Relaxed structures: WZrS4

A uniaxial stress strained a sheet of WZrS4 in its plane, at right angles to a shortest lattice vector. Positive strain is tensile. The atoms and the rest of the lattice relaxed, so that the only stress is the imposed one.

A sheet of WZrS4, -1% uniaxial strain in its plane, at right angles to a shortest lattice vector, relaxed in PBE (GPAW):
6
Lattice="5.8644 0 0 0 3.3463 0 0 0 16.1909" pbc="T T F"
S 3.822 0 6.483
S 1.077 1.673 6.565
W 1.987 0 8.095
Zr 4.82 1.673 8.095
S 1.077 1.673 9.626
S 3.822 0 9.708

A sheet of WZrS4, -0.5% uniaxial strain in its plane, at right angles to a shortest lattice vector, relaxed in PBE (GPAW):
6
Lattice="5.894 0 0 0 3.3415 0 0 0 16.1909" pbc="T T F"
S 3.838 0 6.487
S 1.083 1.671 6.565
W 1.997 0 8.095
Zr 4.849 1.671 8.095
S 1.083 1.671 9.626
S 3.838 0 9.704

A sheet of WZrS4, +0.5% uniaxial strain in its plane, at right angles to a shortest lattice vector, relaxed in PBE (GPAW):
6
Lattice="5.9532 0 0 0 3.3326 0 0 0 16.1909" pbc="T T F"
S 3.871 0 6.495
S 1.095 1.666 6.566
W 2.015 0 8.095
Zr 4.907 1.666 8.095
S 1.095 1.666 9.625
S 3.871 0 9.696

A sheet of WZrS4, +1% uniaxial strain in its plane, at right angles to a shortest lattice vector, relaxed in PBE (GPAW):
6
Lattice="5.9829 0 0 0 3.3285 0 0 0 16.1909" pbc="T T F"
S 3.888 0 6.498
S 1.102 1.664 6.566
W 2.025 0 8.095
Zr 4.936 1.664 8.095
S 1.102 1.664 9.624
S 3.888 0 9.692

A sheet of WZrS4, +1% uniaxial strain in its plane, at right angles to a shortest lattice vector, other dimensions held, relaxed in PBE (GPAW):
6
Lattice="5.9829 0 0 0 3.3369 0 0 0 16.1909" pbc="T T F"
S 3.888 0 6.5
S 1.103 1.668 6.568
W 2.024 0 8.095
Zr 4.935 1.668 8.095
S 1.103 1.668 9.623
S 3.888 0 9.691
